Relaxed structures: Na2SiO3

In Na2SiO3, every Si atom was replaced by V or Ge. Each began in the structure of Na2SiO3, and the atoms and the lattice relaxed within its symmetry.

Na2SiO3 (Cmc21), relaxed in r2SCAN (VASP):
{"group": "Cmc2_1", "cell": {"a": 10.501, "b": 6.061, "c": 4.788}, "sites": [["Na", "8b", 0.1653, 0.3391, 0.4991], ["O", "4a", 0, 0.0866, 0.6207], ["O", "8b", 0.1302, 0.2887, 0.0173], ["Si", "4a", 0, 0.1583, 0.9601]]}

Na2SiO3 (Cmc21), relaxed in PBEsol+D3 (GPAW):
{"group": "Cmc2_1", "cell": {"a": 10.507, "b": 6.073, "c": 4.791}, "sites": [["Na", "8b", 0.1651, 0.3386, 0.5015], ["O", "4a", 0, 0.0896, 0.3825], ["O", "8b", 0.1312, 0.2898, 0.9811], ["Si", "4a", 0, 0.1591, 0.039]]}

Na2VO3 (Cmc21), spin-polarized, relaxed in r2SCAN (VASP):
{"group": "Cmc2_1", "cell": {"a": 10.957, "b": 6.295, "c": 4.763}, "sites": [["Na", "8b", 0.1668, 0.3367, 0.5093], ["O", "4a", 0, 0.1162, 0.5817], ["O", "8b", 0.1384, 0.2989, 0.0218], ["V", "4a", 0, 0.1698, 0.9696]]}

Na2VO3 (Cmc21), spin-polarized, relaxed in PBEsol (ABINIT):
{"group": "Cmc2_1", "cell": {"a": 10.884, "b": 6.288, "c": 4.882}, "sites": [["Na", "8b", 0.1652, 0.3346, 0.4969], ["O", "4a", 0, 0.1105, 0.4062], ["O", "8b", 0.1377, 0.2993, 0.9767], ["V", "4a", 0, 0.1693, 0.0333]]}

Na2GeO3 (Cmc21), relaxed in PBEsol+D3 (GPAW):
{"group": "Cmc2_1", "cell": {"a": 10.877, "b": 6.246, "c": 4.861}, "sites": [["Ge", "4a", 0, 0.1645, 0.9647], ["Na", "8b", 0.1675, 0.3398, 0.502], ["O", "4a", 0, 0.109, 0.5928], ["O", "8b", 0.1382, 0.2971, 0.0259]]}

Na2VO3 (Cmc21), held on the lattice of Na2SiO3, spin-polarized, relaxed in r2SCAN (VASP):
{"group": "Cmc2_1", "cell": {"a": 10.51, "b": 6.058, "c": 4.787}, "sites": [["Na", "8b", 0.1664, 0.337, 0.5032], ["O", "4a", 0, 0.1213, 0.5839], ["O", "8b", 0.1426, 0.3036, 0.0269], ["V", "4a", 0, 0.1715, 0.9692]]}

Na2VO3 (Cmc21), held on the lattice of Na2SiO3, spin-polarized, relaxed in PBEsol (ABINIT):
{"group": "Cmc2_1", "cell": {"a": 10.533, "b": 6.087, "c": 4.811}, "sites": [["Na", "8b", 0.166, 0.3359, 0.4975], ["O", "4a", 0, 0.1174, 0.4117], ["O", "8b", 0.1412, 0.3029, 0.9736], ["V", "4a", 0, 0.1706, 0.0328]]}
